Relaxed structures: La2YNi

In La2YNi, one Ni atom in 8 was replaced by Fe or Pt. All runs used one cell of 32 atoms, in which the atoms and the lattice relaxed.

La2YNi (P4mm), relaxed in PBEsol:
{"group": "P4mm", "cell": {"a": 3.475, "c": 8.836}, "sites": [["La", "1a", 0, 0, 0.9947], ["La", "1b", 0.5, 0.5, 0.6724], ["Ni", "1b", 0.5, 0.5, 0.191], ["Y", "1a", 0, 0, 0.3599]]}

Fe substituting for Ni in La2YNi (P4mm), 1 in 8, relaxed in r2SCAN:
{"group": "I4mm", "cell": {"a": 9.892, "c": 18.714}, "sites": [["Fe", "2a", 0, 0, 0.4311], ["La", "2a", 0, 0, 0.1549], ["La", "2a", 0, 0, 0.6527], ["La", "4b", 0, 0.5, 0.1689], ["La", "8c", 0.2466, 0.2466, 0.1705], ["La", "8d", 0, 0.2467, 0.4988], ["La", "8d", 0, 0.2567, 0.9965], ["Ni", "2a", 0, 0, 0.9141], ["Ni", "4b", 0, 0.5, 0.3954], ["Ni", "8c", 0.2469, 0.2469, 0.8994], ["Y", "8d", 0, 0.2461, 0.3249], ["Y", "8d", 0, 0.2485, 0.8216]]}

Fe substituting for Ni in La2YNi (P4mm), 1 in 8, relaxed in PBEsol:
{"group": "I4mm", "cell": {"a": 9.788, "c": 17.792}, "sites": [["Fe", "2a", 0, 0, 0.4371], ["La", "2a", 0, 0, 0.151], ["La", "2a", 0, 0, 0.6518], ["La", "4b", 0, 0.5, 0.1689], ["La", "8c", 0.2473, 0.2473, 0.1672], ["La", "8d", 0, 0.2474, 0.503], ["La", "8d", 0, 0.258, 0.0007], ["Ni", "2a", 0, 0, 0.9151], ["Ni", "4b", 0, 0.5, 0.3936], ["Ni", "8c", 0.2456, 0.2456, 0.9007], ["Y", "8d", 0, 0.2459, 0.322], ["Y", "8d", 0, 0.2483, 0.8183]]}

Fe substituting for Ni in La2YNi (P4mm), 1 in 8, relaxed in r2SCAN+rVV10:
{"group": "I4mm", "cell": {"a": 9.832, "c": 18.512}, "sites": [["Fe", "2a", 0, 0, 0.4333], ["La", "2a", 0, 0, 0.1514], ["La", "2a", 0, 0, 0.6511], ["La", "4b", 0, 0.5, 0.1692], ["La", "8c", 0.2467, 0.2467, 0.1702], ["La", "8d", 0, 0.2477, 0.4999], ["La", "8d", 0, 0.2579, 0.9976], ["Ni", "2a", 0, 0, 0.9158], ["Ni", "4b", 0, 0.5, 0.3944], ["Ni", "8c", 0.2468, 0.2468, 0.8994], ["Y", "8d", 0, 0.2454, 0.3243], ["Y", "8d", 0, 0.248, 0.8209]]}

Pt substituting for Ni in La2YNi (P4mm), 1 in 8, relaxed in r2SCAN:
{"group": "I4mm", "cell": {"a": 9.946, "c": 18.629}, "sites": [["La", "2a", 0, 0, 0.1514], ["La", "2a", 0, 0, 0.6497], ["La", "4b", 0, 0.5, 0.1729], ["La", "8c", 0.2471, 0.2471, 0.6687], ["La", "8d", 0, 0.2546, 0.9976], ["La", "8d", 0, 0.2619, 0.5013], ["Ni", "2a", 0, 0, 0.9194], ["Ni", "4b", 0, 0.5, 0.3955], ["Ni", "8c", 0.2478, 0.2478, 0.9007], ["Pt", "2a", 0, 0, 0.4132], ["Y", "8d", 0, 0.2465, 0.8228], ["Y", "8d", 0, 0.2499, 0.3234]]}

Pt substituting for Ni in La2YNi (P4mm), 1 in 8, relaxed in PBEsol:
{"group": "I4mm", "cell": {"a": 9.851, "c": 17.665}, "sites": [["La", "2a", 0, 0, 0.153], ["La", "2a", 0, 0, 0.649], ["La", "4b", 0, 0.5, 0.1712], ["La", "8c", 0.2495, 0.2495, 0.6651], ["La", "8d", 0, 0.2548, 0.0021], ["La", "8d", 0, 0.2618, 0.5055], ["Ni", "2a", 0, 0, 0.9182], ["Ni", "4b", 0, 0.5, 0.3955], ["Ni", "8c", 0.2477, 0.2477, 0.9026], ["Pt", "2a", 0, 0, 0.4138], ["Y", "8d", 0, 0.2464, 0.8195], ["Y", "8d", 0, 0.25, 0.3203]]}

Pt substituting for Ni in La2YNi (P4mm), 1 in 8, relaxed in r2SCAN+rVV10:
{"group": "I4mm", "cell": {"a": 9.885, "c": 18.379}, "sites": [["La", "2a", 0, 0, 0.1463], ["La", "2a", 0, 0, 0.6442], ["La", "4b", 0, 0.5, 0.1747], ["La", "8c", 0.2476, 0.2476, 0.668], ["La", "8d", 0, 0.2563, 0.9987], ["La", "8d", 0, 0.2637, 0.5034], ["Ni", "2a", 0, 0, 0.9222], ["Ni", "4b", 0, 0.5, 0.3935], ["Ni", "8c", 0.2483, 0.2483, 0.9006], ["Pt", "2a", 0, 0, 0.4165], ["Y", "8d", 0, 0.2455, 0.822], ["Y", "8d", 0, 0.2488, 0.323]]}
